Hf4Pt3NiGe4 (R3m)

Hf4Pt3NiGe4 was derived from Ti4Pt3NiGe4 (R3m; itself made from TiPtGe by substitution) by replacing Ti by Hf.

r2SCAN: meta-GGA DFT (VASP), gave the structure
PBEsol: plane-wave DFT (Quantum ESPRESSO), relaxed for itself
MACE-MPA-0: machine-learned potential, relaxed for itself

Computing times, on virtual CPUs of a shared Intel Xeon server
Method | k-points | One run
r2SCAN (VASP) | 7×7×7 | not given
PBEsol (Quantum ESPRESSO) | 7×7×7 | 11 min on 8 CPUs
SCAN (VASP) | 7×7×7 | not given
MACE-MPA-0 | n/a | under 1 s on 1 CPU
One run is the wall time to compute the 12-atom cell from scratch, at fixed geometry with those k-points, plus any analysis of its bands, orbitals and charges, which differs between methods.

The properties listed below are for a state with no moment on Ni. Spin-orbit coupling is left out of the properties listed below, though the crystal holds Pt.

{"space_group": "R3m (No. 160, hexagonal axes)", "abc_angstrom": [4.282, 4.282, 41.947], "angles": [90, 90, 120], "sites": [["Hf", "3a", 0, 0, 0.003], ["Hf", "3a", 0, 0, 0.7477], ["Hf", "3a", 0, 0, 0.499], ["Hf", "3a", 0, 0, 0.2508], ["Ni", "3a", 0, 0, 0.0628], ["Ge", "3a", 0, 0, 0.3774], ["Ge", "3a", 0, 0, 0.1217], ["Ge", "3a", 0, 0, 0.8742], ["Ge", "3a", 0, 0, 0.6261], ["Pt", "3a", 0, 0, 0.8108], ["Pt", "3a", 0, 0, 0.5624], ["Pt", "3a", 0, 0, 0.3141]]}

At 0 K, MACE-MPA-0 finds no imaginary vibration in a supercell of 48 atoms.

Band gap (eV): r2SCAN gives 0.89, PBEsol gives 0.77
Formation energy (eV/atom): r2SCAN gives −1.007, PBEsol gives −0.934, MACE-MPA-0 gives −0.899
Volume per atom (Å³): r2SCAN gives 18.50, PBEsol gives 18.38, MACE-MPA-0 gives 18.91
Bulk modulus (GPa): MACE-MPA-0 gives 163

In r2SCAN the gap is indirect; the valence edge is mainly Hf d and Pt p; the conduction edge is mainly Hf d, Pt d and Ni d.